Nb3VO10 (Pm)

This crystal was built from V2O5 (Pmmn) by replacing 75% of the V by Nb in an ordered pattern.

Method
VASP relaxed the cell in HSE06+D3, with PBE PAW potentials (O, V_sv, Nb_sv), a 520 eV cutoff, Gaussian smearing of 0.02 eV, 25% exact exchange screened at 0.2 1/Å, and energies, forces and stresses corrected to twice the k-points along each axis by r2SCAN's change. A copy was also relaxed with r2SCAN+D3(BJ) (our DFT code) and the machine-learned potential PET-OMAD-S+D3(BJ).

Computing times, on virtual CPUs of a shared AMD EPYC server
Method | k-points | One run
HSE06+D3 (VASP) | 4×1×3 | not given
r2SCAN+D3(BJ) (our DFT code) | 7×2×6 | 73 s on 1 CPU
r2SCAN+rVV10 (our DFT code) | 7×2×6 | 2.1 min on 2 CPUs
DSH (VASP) | 4×1×3 | not given
PET-OMAD-S+D3(BJ) | n/a | under 1 s on 1 CPU
One run is the wall time to compute the 14-atom cell from scratch, at fixed geometry with those k-points, plus any analysis of its bands, orbitals and charges, which differs between methods. One run of DSH (VASP) leaves out the run for its permittivity. Semilocal runs correct the energies, forces and stresses of HSE06+D3 (VASP) for a coarse k-mesh, and a single run's time leaves them out.

HSE06+D3 (VASP): In tests on layered crystals, this functional mostly had a layer's own lattice within 1%, but put the layers 2 to 3% too far apart. The HSE06+D3 k-mesh is coarse, which can put its gap about 0.1 eV off.

Structure
The crystal is monoclinic (Pm). Its primitive cell in extended XYZ format, in Å:
14
Lattice="3.7424 0 0 0 12.5606 0.0072 0 0.003 3.965" pbc="T T T"
O 1.871 6.425 0.032
O 0 12.514 3.928
O 1.871 4.537 2.029
O 0 1.855 1.936
O 1.871 8.151 1.96
O 0 10.648 1.919
O 1.871 10.113 3.945
O 0 8.5 0.056
O 1.871 2.364 3.958
O 0 4.019 0.011
Nb 1.871 4.534 0.268
Nb 0 1.815 3.701
Nb 0 10.619 3.678
V 1.871 8.131 0.388

Properties
Property | Method and value
Band gap (eV) | HSE06+D3 gives 3.21, r2SCAN+D3(BJ) gives 2.02
Formation energy (eV/atom) | r2SCAN+D3(BJ) gives −2.749
Volume per atom (Å³) | HSE06+D3 gives 13.31, r2SCAN+D3(BJ) gives 13.47, PET-OMAD-S+D3(BJ) gives 13.29
Harmonic-mean electron mass (m_e) | r2SCAN+D3(BJ) gives 2.189

In HSE06+D3 the gap is indirect; the conduction edge is mainly V d. The hybrid DSH in the program VASP disagrees on the band gap, giving 4.34 eV.

Stability
At 0 K, rVV10 in our DFT code finds it unstable, with imaginary vibration at the zone centre (down to 117i cm⁻¹).